Ba3MgGe2 (Pn-3m)

Ba3MgGe2 was derived from Mg2Ge (Fm-3m) by replacing 75% of the Mg by Ba in an ordered pattern.

r2SCAN: meta-GGA DFT (VASP), gave the structure
PBEsol: plane-wave DFT (VASP), relaxed for itself
PET-OMAD-S: machine-learned potential, relaxed for itself
SOGGA: plane-wave DFT (VASP), at the r2SCAN geometry

Computing times, on virtual CPUs of a shared Intel Xeon server
Method | k-points | One run
r2SCAN (VASP) | 5×5×5 | 4.2 min on 4 CPUs
PBEsol (VASP) | 5×5×5 | 4.2 min on 2 CPUs
SOGGA (VASP) | 5×5×5 | 7.7 min on 1 CPU
HSE06 (VASP) | 3×3×3 | 6.2 min on 16 CPUs
PET-OMAD-S | n/a | under 1 s on 1 CPU
One run is the wall time to compute the 12-atom cell from scratch, at fixed geometry with those k-points, plus any analysis of its bands, orbitals and charges, which differs between methods.

A machine-learned potential finds that this structure, once disturbed, distorts and gains at least 99 meV per atom. SOGGA is a GGA for solids, which keeps the gradient expansion to second order. The density of states is a broadened average over interpolated bands, and can be 20% or more from the value at the Fermi level itself.

Method | Formation energy (eV/atom) | Volume per atom (Å³) | Density of states within 0.4 eV of E_F (states/eV per atom)
r2SCAN | −0.377 | 39.14 | 0.58
PBEsol | −0.304 | 37.25 | 0.68
PET-OMAD-S | −0.304 | 37.39 | n/a
SOGGA | n/a | n/a | 0.71

It has no band gap in r2SCAN, and the states at the Fermi level are mainly Ge p.

At 0 K, PBEsol finds it unstable, with imaginary vibration at the zone centre (down to 77i cm⁻¹).

The crystal is cubic (Pn-3m). Its primitive cell in POSCAR format:
Ba3MgGe2
1.0
0 0 7.7735
7.7735 0 0
0 7.7735 0
Ba Mg Ge
6 2 4
Direct
0.25 0.25 0.25
0.25 0.75 0.75
0.75 0.25 0.75
0.75 0.75 0.75
0.75 0.25 0.25
0.25 0.75 0.25
0.75 0.75 0.25
0.25 0.25 0.75
0 0 0
0 0.5 0.5
0.5 0 0.5
0.5 0.5 0